Magnetic moments of Li2Co2O3 (P43212)

The starting structure is that of Na2Zn2O3 (P43212), with Zn replaced by Co, and Na replaced by Li.

Method
VASP relaxed the atoms and the lattice in PBE+U, with PBE PAW potentials (Li_sv, O, Co), a 520 eV cutoff, Gaussian smearing of 0.05 eV, U = 3.32 eV on Co d and 4×4×3 k-points along the computed cell's own vectors. r2SCAN was run once at that geometry, with no U, from the same starting spins. The spins are collinear and spin–orbit coupling is left out, so no moment has an orbital part. An atom's moment is the part within a sphere round it, so the atoms' moments needn't add up to the cell's. In a test, such moments on V to Ni lay typically 0.2 to 0.4 μB from measured ordered moments. In a test, a search of spin orders like the one below ended with antiparallel spins for three in four known antiferromagnets, and with parallel ones for seven in eight ferromagnets.

Computing times, on virtual CPUs of a shared Intel Xeon server
Method | k-points | Work | Runs | Total CPU time
PBE+U (VASP) | 4×4×3 | 1 cell of 28 atoms, relaxed | 6 | 3 h
r2SCAN (VASP) | 4×4×3 | 1 cell of 28 atoms, fixed geometry | 1 | 46 min
A total includes any relaxation, mostly from another method's geometry, and further runs for band edges, spin states, other properties or references, whose cells and meshes can differ.

The PBE+U formation energy is against the pure elements, each relaxed by the same method but with no U on Co. It includes the fitted corrections of Wang et al. (2021) that the Materials Project uses: −0.687 eV for each O and −1.638 eV for each Co. In a test on known compounds, such values lay typically 0.05 eV per atom from measured enthalpies, and over 0.18 in one case of ten. It doesn't show whether the crystal is stable against other compounds.

Results
Net spin moment of the 28-atom cell: PBE+U gives 0.00 μB, r2SCAN gives 0.00 μB
Formation energy: PBE+U gives −1.627 eV/atom
Volume: PBE+U gives 10.56 Å³ per atom

In PBE+U the state given has antiparallel spins that cancel, and a gap at the computed k-points. Its spins started with sizes of 4 μB on Co. The crystal was first relaxed from a start with parallel spins, and two other patterns of signs were then tried at that geometry. The lower lay 80 meV per atom of Co below the first state, so it was relaxed in its turn and is the one given. The first had parallel spins, with a net moment of 24.00 μB for this cell. An order that wasn't tried may lie lower. The relaxation kept the symmetry of the atoms and their starting spins. Any distortions of under 0.02 Å were then averaged out.

Structure
The crystal is tetragonal (P43212). Its 28-atom cell in fractional coordinates:
a, b, c = 5.921, 5.921, 8.432 Å; α, β, γ = 90°, 90°, 90°
Li 0.7505 0.4826 0.6364
Li 0.0174 0.2505 0.3864
Li 0.5174 0.2495 0.8636
Li 0.2495 0.5174 0.1364
Li 0.9826 0.7495 0.8864
Li 0.7495 0.9826 0.1136
Li 0.4826 0.7505 0.3636
Li 0.2505 0.0174 0.6136
O 0.2533 0.7467 0.75
O 0.2512 0.5021 0.3789
O 0.4979 0.7488 0.1211
O 0.7488 0.4979 0.8789
O 0.7467 0.2533 0.25
O 0.9979 0.7512 0.1289
O 0.7533 0.7533 0.5
O 0.5021 0.2512 0.6211
O 0.0021 0.2488 0.6289
O 0.2488 0.0021 0.3711
O 0.7512 0.9979 0.8711
O 0.2467 0.2467 0
Co 0.2505 0.4808 0.6189
Co 0.0192 0.7505 0.3689
Co 0.4808 0.2505 0.3811
Co 0.7505 0.0192 0.6311
Co 0.2495 0.9808 0.1311
Co 0.5192 0.7495 0.8811
Co 0.9808 0.2495 0.8689
Co 0.7495 0.5192 0.1189

Spin moments in μB, in the same order of atoms:
PBE+U: 0.00 0.00 0.00 0.00 0.00 0.00 0.00 0.00 0.00 0.05 −0.05 0.05 0.00 0.05 0.00 −0.05 0.05 −0.05 −0.05 0.00 2.58 2.58 −2.58 −2.58 −2.58 −2.58 2.58 2.58
r2SCAN: 0.00 0.00 0.00 0.00 0.00 0.00 0.00 0.00 0.00 0.07 −0.07 0.07 0.00 0.07 0.00 −0.07 0.07 −0.07 −0.07 0.00 2.48 2.48 −2.48 −2.48 −2.48 −2.48 2.48 2.48